Relaxed structures: BaScAs

In BaScAs, a fraction x of the As atoms was replaced by P. Every composition used one cell of 12 atoms with 4 of these sites, and the atoms and the lattice relaxed.

BaScAs (P4/nmm), relaxed in HISS:
{"group": "P4/nmm", "origin": 2, "cell": {"a": 4.331, "c": 10.751}, "sites": [["As", "2c", 0.25, 0.25, 0.1619], ["Ba", "2c", 0.25, 0.25, 0.7005], ["Sc", "2a", 0.25, 0.75, 0]]}

Ba4Sc4As3P (I4mm), relaxed in PBEsol:
{"group": "I4mm", "cell": {"a": 6.058, "c": 20.59}, "sites": [["As", "2a", 0, 0, 0.6653], ["As", "4b", 0, 0.5, 0.333], ["Ba", "2a", 0, 0, 0.4047], ["Ba", "2a", 0, 0, 0.9034], ["Ba", "4b", 0, 0.5, 0.0966], ["P", "2a", 0, 0, 0.172], ["Sc", "8c", 0.2494, 0.2494, 0.2489]]}

Ba4Sc4As3P (I4mm), relaxed in HISS:
{"group": "I4mm", "cell": {"a": 6.095, "c": 21.453}, "sites": [["As", "2a", 0, 0, 0.6682], ["As", "4b", 0, 0.5, 0.3307], ["Ba", "2a", 0, 0, 0.4004], ["Ba", "2a", 0, 0, 0.8997], ["Ba", "4b", 0, 0.5, 0.1004], ["P", "2a", 0, 0, 0.1736], ["Sc", "8c", 0.2489, 0.2489, 0.249]]}

Ba2Sc2AsP (Imma), relaxed in PBEsol:
{"group": "Imma", "cell": {"a": 6.028, "b": 6.031, "c": 20.556}, "sites": [["As", "4e", 0, 0.25, 0.0842], ["Ba", "4e", 0, 0.25, 0.3459], ["Ba", "4e", 0, 0.25, 0.8471], ["P", "4e", 0, 0.25, 0.5779], ["Sc", "8f", 0.2485, 0, 0.5]]}

Ba2Sc2AsP (Imma), relaxed in r2SCAN+SOC:
{"group": "Imma", "cell": {"a": 6.095, "b": 6.097, "c": 21.386}, "sites": [["As", "4e", 0, 0.25, 0.5812], ["Ba", "4e", 0, 0.25, 0.3499], ["Ba", "4e", 0, 0.25, 0.8489], ["P", "4e", 0, 0.25, 0.0751], ["Sc", "8f", 0.2486, 0, 0]]}

Ba2Sc2AsP (Imma), relaxed in HSE06:
{"group": "Imma", "cell": {"a": 6.079, "b": 6.082, "c": 21.328}, "sites": [["As", "4e", 0, 0.25, 0.168], ["Ba", "4e", 0, 0.25, 0.3998], ["Ba", "4e", 0, 0.25, 0.9007], ["P", "4e", 0, 0.25, 0.674], ["Sc", "8g", 0.25, 0.0016, 0.75]]}

Ba2Sc2AsP (Imma), relaxed in HISS:
{"group": "Imma", "cell": {"a": 6.065, "b": 6.067, "c": 21.401}, "sites": [["As", "4e", 0, 0.25, 0.9185], ["Ba", "4e", 0, 0.25, 0.1494], ["Ba", "4e", 0, 0.25, 0.6501], ["P", "4e", 0, 0.25, 0.4237], ["Sc", "8f", 0.2477, 0, 0.5]]}

Ba4Sc4AsP3 (I4mm), relaxed in PBEsol:
{"group": "I4mm", "cell": {"a": 5.996, "c": 20.545}, "sites": [["As", "2a", 0, 0, 0.8337], ["Ba", "2a", 0, 0, 0.0968], ["Ba", "2a", 0, 0, 0.5979], ["Ba", "4b", 0, 0.5, 0.4035], ["P", "2a", 0, 0, 0.3278], ["P", "4b", 0, 0.5, 0.1706], ["Sc", "8c", 0.2492, 0.2492, 0.2489]]}

Ba4Sc4AsP3 (I4mm), relaxed in HISS:
{"group": "I4mm", "cell": {"a": 6.033, "c": 21.349}, "sites": [["As", "2a", 0, 0, 0.8312], ["Ba", "2a", 0, 0, 0.1004], ["Ba", "2a", 0, 0, 0.6011], ["Ba", "4b", 0, 0.5, 0.3999], ["P", "2a", 0, 0, 0.3263], ["P", "4b", 0, 0.5, 0.1726], ["Sc", "8c", 0.2488, 0.2488, 0.249]]}

BaScP (P4/nmm), relaxed in r2SCAN+SOC:
{"group": "P4/nmm", "origin": 2, "cell": {"a": 4.266, "c": 10.645}, "sites": [["Ba", "2c", 0.25, 0.25, 0.6997], ["P", "2c", 0.25, 0.25, 0.153], ["Sc", "2a", 0.25, 0.75, 0]]}

BaScP (P4/nmm), relaxed in HSE06:
{"group": "P4/nmm", "origin": 2, "cell": {"a": 4.253, "c": 10.613}, "sites": [["Ba", "2c", 0.25, 0.25, 0.7003], ["P", "2c", 0.25, 0.25, 0.1546], ["Sc", "2a", 0.25, 0.75, 0]]}

BaScP (P4/nmm), relaxed in HISS:
{"group": "P4/nmm", "origin": 2, "cell": {"a": 4.243, "c": 10.642}, "sites": [["Ba", "2c", 0.25, 0.25, 0.7013], ["P", "2c", 0.25, 0.25, 0.1546], ["Sc", "2a", 0.25, 0.75, 0]]}
